Relaxed structures: LiAuS

One point defect at a time was put into LiAuS: Li vacancy; S-on-Au antisite; Li interstitial. The perfect cell has 24 atoms. Its lattice was held, and the atoms relaxed.

LiAuS (Fddd), relaxed in PBE:
{"group": "Fddd", "origin": 2, "cell": {"a": 9.022, "b": 9.148, "c": 11.324}, "sites": [["Au", "16d", 0, 0, 0.5], ["Li", "16g", 0.125, 0.125, 0.2747], ["S", "16e", 0.0878, 0.375, 0.375]]}

A neutral Li vacancy in LiAuS (Fddd), 24-atom cell, relaxed in PBE:
23
Lattice="0 4.574 -5.6619 0 4.574 5.6619 9.0218 0 0" pbc="T T T"
Au 3.355 3.431 -4.225
Au 5.667 5.717 -4.225
Li 0 4.574 -4.052
S 4.811 2.423 -2.724
S 4.211 6.725 -2.724
Li 4.511 4.574 -1.489
Au 1.053 3.445 -1.447
Au 7.969 5.703 -1.447
Li 6.771 2.368 -1.145
Li 2.25 6.78 -1.145
S 7.094 0.06 -0.057
S 1.928 9.087 -0.057
S 2.529 4.494 0.011
S 6.493 4.654 0.011
Li 2.447 2.292 1.169
Li 6.575 6.856 1.169
Au 7.92 3.445 1.387
Au 1.101 5.703 1.387
S 0.377 2.272 2.758
S 8.645 6.876 2.758
Li 0 4.574 3.92
Au 5.632 3.442 4.235
Au 3.39 5.706 4.235

A neutral S-on-Au antisite in LiAuS (Fddd), 24-atom cell, spin-polarized, relaxed in PBE:
24
Lattice="0 4.574 -5.6619 0 4.574 5.6619 9.0218 0 0" pbc="T T T"
Au 3.214 3.473 -4.184
Li 0.064 4.543 -3.766
S 4.741 2.323 -2.87
S 0.32 6.868 -2.716
S 8.518 2.231 -2.555
Li 5.146 4.888 -2.428
Au 3.323 1.223 -1.377
Au 1.006 3.451 -1.255
Au 7.882 5.709 -1.3
Li 2.403 6.987 -1.145
Li 6.369 2.34 -1.026
S 7.182 8.626 0.012
S 1.851 0.126 0.068
S 6.369 4.553 0.051
S 2.399 4.766 0.066
S 6.366 1.096 1.082
Li 2.202 2.41 1.173
Au 7.885 3.356 1.429
Li 6.756 6.593 1.369
Li 4.329 4.597 1.632
Au 0.867 5.696 1.558
S 4.046 2.404 2.738
Au 5.634 3.385 4.082
Li 0.026 4.525 4.06

A neutral Li interstitial in LiAuS (Fddd), 24-atom cell, relaxed in PBE:
{"group": "C2", "cell": {"a": 11.324, "b": 9.148, "c": 9.022, "beta": 90.0}, "sites": [["Au", "4c", 0.1273, 0.1117, 0.6425], ["Au", "4c", 0.1312, 0.3769, 0.8744], ["Au", "4c", 0.1419, 0.8777, 0.3774], ["Au", "4c", 0.1428, 0.6016, 0.157], ["Li", "2b", 0, 0.3191, 0.5], ["Li", "4c", 0.0987, 0.2516, 0.2118], ["Li", "4c", 0.1104, 0.7565, 0.7455], ["Li", "4c", 0.1498, 0.9903, 0.9888], ["Li", "4c", 0.1613, 0.5354, 0.4784], ["S", "4c", 0.0112, 0.9867, 0.2107], ["S", "4c", 0.0173, 0.5053, 0.7025], ["S", "4c", 0.2251, 0.2609, 0.4617], ["S", "4c", 0.2455, 0.7389, 0.9725]]}
